Relaxed structures: Zn4S3Se

The amount of As in Zn4S3Se was varied, by putting it in place of one S atom (site 3 of 3) in cells of 32 and 16 atoms. In each cell the atoms and the lattice relaxed.

As substituting for S (site 3 of 3) in Zn4S3Se (P3m1), 8.33% As, relaxed in PBEsol (GPAW):
{"group": "P3m1", "cell": {"a": 7.658, "c": 12.67}, "sites": [["As", "1a", 0, 0, 0.8114], ["S", "1a", 0, 0, 0.3186], ["S", "1c", "2/3", "1/3", 0.562], ["S", "3d", 0.0005, 0.5003, 0.3179], ["S", "3d", 0.1679, 0.3357, 0.56], ["S", "3d", 0.5001, 0.0002, 0.8074], ["Se", "1b", "1/3", "2/3", 0.064], ["Se", "3d", 0.3364, 0.1682, 0.0673], ["Zn", "1a", 0, 0, 0.5032], ["Zn", "1a", 0, 0, 0.9956], ["Zn", "1b", "1/3", "2/3", 0.258], ["Zn", "1c", "2/3", "1/3", 0.7464], ["Zn", "3d", 0.1683, 0.3367, 0.7437], ["Zn", "3d", 0.3341, 0.1671, 0.2597], ["Zn", "3d", 0.5002, 0.0003, 0.99], ["Zn", "3d", 0.5002, 0.0004, 0.501]]}

As substituting for S (site 3 of 3) in Zn4S3Se (P3m1), 16.7% As, relaxed in PBEsol (GPAW):
16
Lattice="1.9099 3.3081 0 1.9099 -3.3081 0 0 0 -25.6163" pbc="T T T"
Zn 1.91 -1.103 -25.461
S 1.91 -1.103 -23.156
Zn 1.91 1.103 -22.394
S 1.91 1.103 -20.072
Zn 1.91 -1.103 -19.313
S 1.91 -1.103 -16.997
Zn 0 0 -16.24
Se 0 0 -13.807
Zn 1.91 -1.103 -12.845
As 1.91 -1.103 -10.439
Zn 1.91 1.103 -9.349
S 1.91 1.103 -7.041
Zn 1.91 -1.103 -6.28
S 1.91 -1.103 -3.962
Zn 0 0 -3.206
Se 0 0 -0.772
